Relaxed structures: KAlSe2

In KAlSe2, every Se atom was replaced by O or Te. Each began in the structure of KAlSe2, and the atoms and the lattice relaxed within its symmetry.

KAlSe2 (C2), relaxed in PBEsol (our DFT code):
{"group": "C2", "cell": {"a": 12.366, "b": 7.303, "c": 6.09, "beta": 102.89}, "sites": [["Al", "2a", 0, 0.5919, 0], ["Al", "2b", 0, 0.5912, 0.5], ["K", "4c", 0.162, 0.9889, 0.2949], ["Se", "4c", 0.106, 0.777, 0.7973], ["Se", "4c", 0.1139, 0.4254, 0.3021]]}

KAlSe2 (C2), relaxed in vdW-DF3-opt1 (Quantum ESPRESSO):
{"group": "C2", "cell": {"a": 12.369, "b": 7.001, "c": 6.109, "beta": 101.92}, "sites": [["Al", "2a", 0, 0.5935, 0], ["Al", "2b", 0, 0.5937, 0.5], ["K", "4c", 0.1697, 0.9783, 0.2926], ["Se", "4c", 0.1052, 0.787, 0.7934], ["Se", "4c", 0.1147, 0.4239, 0.299]]}

KAlO2 (C2), relaxed in PBEsol (our DFT code):
{"group": "C2", "cell": {"a": 11.323, "b": 5.937, "c": 4.963, "beta": 113.72}, "sites": [["Al", "2a", 0, 0.5717, 0], ["Al", "2b", 0, 0.5746, 0.5], ["K", "4c", 0.1871, 0.0617, 0.2018], ["O", "4c", 0.0905, 0.7209, 0.834], ["O", "4c", 0.0913, 0.4271, 0.3348]]}

KAlO2 (C2), relaxed in vdW-DF3-opt1 (Quantum ESPRESSO):
{"group": "C2", "cell": {"a": 10.754, "b": 5.84, "c": 4.971, "beta": 108.76}, "sites": [["Al", "2a", 0, 0.5744, 0], ["Al", "2b", 0, 0.5851, 0.5], ["K", "4c", 0.182, 0.0358, 0.2408], ["O", "4c", 0.0902, 0.7341, 0.816], ["O", "4c", 0.0937, 0.4331, 0.3191]]}

KAlO2 (C2), relaxed in r2SCAN (our DFT code):
{"group": "C2", "cell": {"a": 10.873, "b": 5.931, "c": 4.94, "beta": 109.02}, "sites": [["Al", "2a", 0, 0.5747, 0], ["Al", "2b", 0, 0.5832, 0.5], ["K", "4c", 0.1818, 0.0395, 0.2375], ["O", "4c", 0.0887, 0.7299, 0.8164], ["O", "4c", 0.0918, 0.4344, 0.319]]}

KAlTe2 (C2), relaxed in vdW-DF3-opt1 (Quantum ESPRESSO):
{"group": "C2", "cell": {"a": 13.363, "b": 7.505, "c": 6.683, "beta": 105.28}, "sites": [["Al", "2a", 0, 0.5985, 0], ["Al", "2b", 0, 0.5952, 0.5], ["K", "4c", 0.1516, 0.971, 0.3049], ["Te", "4c", 0.1123, 0.7918, 0.8078], ["Te", "4c", 0.1188, 0.4232, 0.3124]]}

KAlTe2 (C2), relaxed in r2SCAN (our DFT code):
{"group": "C2", "cell": {"a": 13.757, "b": 7.796, "c": 6.675, "beta": 106.35}, "sites": [["Al", "2a", 0, 0.5971, 0], ["Al", "2b", 0, 0.5944, 0.5], ["K", "4c", 0.1469, 0.9784, 0.3154], ["Te", "4c", 0.1084, 0.7836, 0.8118], ["Te", "4c", 0.1139, 0.4251, 0.3159]]}

KAlTe2 (C2), held on the lattice of KAlSe2, relaxed in PBEsol (our DFT code):
{"group": "C2", "cell": {"a": 12.367, "b": 7.303, "c": 6.09, "beta": 102.89}, "sites": [["Al", "2a", 0, 0.6024, 0], ["Al", "2b", 0, 0.5969, 0.5], ["K", "4c", 0.1555, 0.9706, 0.3018], ["Te", "4c", 0.1213, 0.806, 0.8021], ["Te", "4c", 0.1218, 0.4066, 0.3028]]}

KAlTe2 (C2), held on the lattice of KAlSe2, relaxed in vdW-DF3-opt1 (Quantum ESPRESSO):
{"group": "C2", "cell": {"a": 12.333, "b": 7.07, "c": 6.108, "beta": 102.61}, "sites": [["Al", "2a", 0, 0.618, 0], ["Al", "2b", 0, 0.5967, 0.5], ["K", "4c", 0.1848, 0.9511, 0.2961], ["Te", "4c", 0.1108, 0.3893, 0.2868], ["Te", "4c", 0.1116, 0.835, 0.7863]]}

KAlTe2 (C2), held on the lattice of KAlSe2, relaxed in r2SCAN (our DFT code):
{"group": "C2", "cell": {"a": 12.614, "b": 7.315, "c": 6.111, "beta": 103.1}, "sites": [["Al", "2a", 0, 0.6033, 0], ["Al", "2b", 0, 0.5971, 0.5], ["K", "4c", 0.1595, 0.9695, 0.305], ["Te", "4c", 0.1179, 0.8071, 0.8016], ["Te", "4c", 0.118, 0.406, 0.3024]]}
